Relaxed structures: KNbO3

In KNbO3, one Nb atom in 6 was replaced by Re, Ir or Bi. All runs used one cell of 30 atoms, in which the atoms and the lattice relaxed.

Re substituting for Nb in KNbO3 (Amm2), 1 in 6, relaxed in r2SCAN:
{"group": "C2/m", "cell": {"a": 11.273, "b": 7.956, "c": 8.918, "beta": 108.58}, "sites": [["K", "4e", 0.25, 0.25, 0], ["K", "8j", 0.083, 0.2492, 0.3327], ["Nb", "2b", 0, 0.5, 0], ["Nb", "4i", 0.1659, 0.5, 0.6699], ["Nb", "4i", 0.1691, 0, 0.6627], ["O", "2c", 0, 0, 0.5], ["O", "2d", 0, 0.5, 0.5], ["O", "4g", 0, 0.2457, 0], ["O", "4i", 0.0784, 0, 0.8422], ["O", "4i", 0.0831, 0.5, 0.8336], ["O", "4i", 0.1639, 0, 0.1635], ["O", "4i", 0.1683, 0.5, 0.1656], ["O", "4i", 0.2491, 0, 0.5008], ["O", "8j", 0.166, 0.2496, 0.6688], ["Re", "2a", 0, 0, 0]]}

Re substituting for Nb in KNbO3 (Amm2), 1 in 6, relaxed in PBEsol:
{"group": "C2/m", "cell": {"a": 11.231, "b": 7.938, "c": 8.879, "beta": 108.45}, "sites": [["K", "4e", 0.25, 0.25, 0], ["K", "8j", 0.0834, 0.2499, 0.3334], ["Nb", "2b", 0, 0.5, 0], ["Nb", "4i", 0.1659, 0.5, 0.6672], ["Nb", "4i", 0.1673, 0, 0.6657], ["O", "2c", 0, 0, 0.5], ["O", "2d", 0, 0.5, 0.5], ["O", "4g", 0, 0.2441, 0], ["O", "4i", 0.0803, 0, 0.8393], ["O", "4i", 0.0845, 0.5, 0.834], ["O", "4i", 0.1609, 0, 0.1611], ["O", "4i", 0.1668, 0.5, 0.1656], ["O", "4i", 0.2486, 0, 0.4999], ["O", "8j", 0.1674, 0.2504, 0.6691], ["Re", "2a", 0, 0, 0]]}

Ir substituting for Nb in KNbO3 (Amm2), 1 in 6, spin-polarized, relaxed in r2SCAN:
30
Lattice="3.9781 -0.0242 -5.6471 3.9781 0.0242 5.6471 0 -8.4837 -2.8599" pbc="T T T"
K 3.999 -5.695 -5.691
O 3.985 -2.851 -5.662
O 5.967 -7.16 -4.381
O 1.989 -7.06 -4.305
K 3.978 -8.481 -2.885
Nb 1.989 -5.709 -2.899
O 3.985 -5.661 -2.9
K 3.996 -2.81 -2.863
O 3.947 -0.014 -2.853
Nb 5.967 -5.598 -2.804
O 1.989 -7.052 -1.493
O 5.967 -7.083 -1.513
O 5.967 -4.275 -1.466
O 1.989 -4.212 -1.444
O 1.989 -1.406 -1.405
O 5.967 -1.437 -1.425
Nb 5.967 -8.463 -0.053
Nb 1.989 -2.876 -0.095
K 3.957 -5.671 -0.044
O 3.972 -2.827 -0.015
Nb 5.967 -2.756 -0.003
O 1.989 -4.233 1.367
O 5.967 -4.232 1.37
O 5.967 -1.426 1.389
O 1.989 -1.339 1.453
O 3.971 -5.637 2.748
K 3.978 -8.456 2.762
K 3.96 -2.785 2.784
Ir 1.989 0.009 2.793
O 4.01 0.01 2.794

Ir substituting for Nb in KNbO3 (Amm2), 1 in 6, spin-polarized, relaxed in PBEsol:
30
Lattice="3.9676 -0.0011 -5.6128 3.9676 0.0011 5.6128 0 -8.417 -2.808" pbc="T T T"
K 3.971 -5.621 -5.639
O 3.968 -2.802 -5.631
O 5.951 -7.049 -4.273
O 1.984 -7.01 -4.236
Nb 1.984 -5.628 -2.828
O 3.968 -5.617 -2.841
Nb 5.951 -5.609 -2.829
K 3.971 -2.797 -2.833
O 3.978 0 -2.832
O 1.984 -7.023 -1.419
O 5.951 -7.025 -1.446
O 1.984 -4.19 -1.415
O 5.951 -4.227 -1.445
O 1.984 -1.393 -1.414
O 5.951 -1.394 -1.441
Nb 5.951 -8.416 -0.027
K 3.964 -5.62 -0.026
Nb 1.984 -2.807 -0.031
O 3.968 -2.801 -0.019
Nb 5.951 -2.788 -0.031
K 3.967 0 -0.026
O 1.984 -4.208 1.377
O 5.951 -4.209 1.377
O 1.984 -1.368 1.413
O 5.951 -1.408 1.376
O 3.968 -5.616 2.772
K 3.964 -2.796 2.779
Ir 1.984 0.001 2.78
O 3.957 0.001 2.781
K 3.968 0.001 5.587

Bi substituting for Nb in KNbO3 (Amm2), 1 in 6, relaxed in r2SCAN:
30
Lattice="4.0621 0.0149 -5.6917 4.0743 -0.0168 5.7002 -0.0009 -8.5312 -2.8243" pbc="T T T"
O 3.965 -8.521 -5.726
K 4.093 -5.672 -5.681
O 4 -2.86 -5.722
O 2.002 -7.092 -4.301
O 6.05 -7.047 -4.254
Nb 2.139 -5.646 -2.861
O 3.996 -5.649 -2.875
K 4.104 -2.851 -2.839
Nb 2.017 -0.023 -2.759
Nb 6.215 -5.714 -2.735
O 6.079 -7.097 -1.455
O 1.992 -7.05 -1.499
O 6.056 -4.292 -1.454
O 1.995 -4.232 -1.474
O 2.001 -1.399 -1.479
O 6.061 -1.485 -1.419
Bi 2.017 -8.529 -0.005
O 4.116 -8.534 -0.033
K 4.105 -5.702 0.017
Nb 2.147 -2.938 0.039
O 4.009 -2.875 -0.03
Nb 6.213 -2.819 0.047
K 4.097 -0.007 0.001
O 1.988 -1.44 1.318
O 2.004 -4.252 1.372
O 6.063 -4.284 1.393
O 6.076 -1.461 1.387
O 4.021 -5.671 2.831
K 4.095 -2.867 2.858
K 4.07 -0.016 5.688
